InBiTe2 (R-3m)

The starting structure is a calculated one from the Alexandria database (agm002155109).

Method
VASP relaxed the cell in r2SCAN, with PBE PAW potentials (In_d, Te, Bi_d), a 450 eV cutoff, Gaussian smearing of 0.02 eV. A copy was also relaxed with PBEsol (GPAW) and the machine-learned potential PET-OMat-S.

Computing times, on virtual CPUs of a shared Intel Xeon server
Method | k-points | One run
r2SCAN (VASP) | 8×8×8 | not given
r2SCAN (GPAW) | 8×8×8 | 12 min on 2 CPUs
PBEsol (GPAW) | 8×8×8 | 3.3 min on 2 CPUs
LAK (VASP) | 8×8×8 | not given
v2-sregTM (VASP) | 8×8×8 | not given
HSE06 (VASP) | 4×4×4 | not given
PET-OMat-S | n/a | under 1 s on 1 CPU
One run is the wall time to compute the 4-atom cell from scratch, at fixed geometry with those k-points, plus any analysis of its bands, orbitals and charges, which differs between methods. Semilocal runs correct the energies, forces and stresses of HSE06 (VASP) for a coarse k-mesh, and a single run's time leaves them out.

Structure
The crystal is trigonal (R-3m). Its primitive cell in POSCAR format:
InBiTe2
1.0
2.2749 3.9402 0
-2.2749 3.9402 0
0 -2.6268 7.5254
In Te Bi
1 2 1
Direct
0.5 0.5 0.5
0.2534 0.2534 0.7602
0.7466 0.7466 0.2398
0 0 0

In has 6 Te at 3.28 Å; Bi has 6 Te at 3.19 Å.

Stability
At 0 K, PBEsol finds no imaginary vibration at the zone centre.

Properties
Property | Method and value
Formation energy (eV/atom) | r2SCAN gives −0.292, PBEsol gives −0.229, PET-OMat-S gives −0.251
Volume per atom (Å³) | r2SCAN gives 33.73, PBEsol gives 31.91, PET-OMat-S gives 35.04
Bulk modulus (GPa) | PET-OMat-S gives 25
Highest TO phonon at Γ (cm⁻¹) | PBEsol gives 105, PET-OMat-S gives 100

It has no band gap in r2SCAN. It has none in HSE06 either.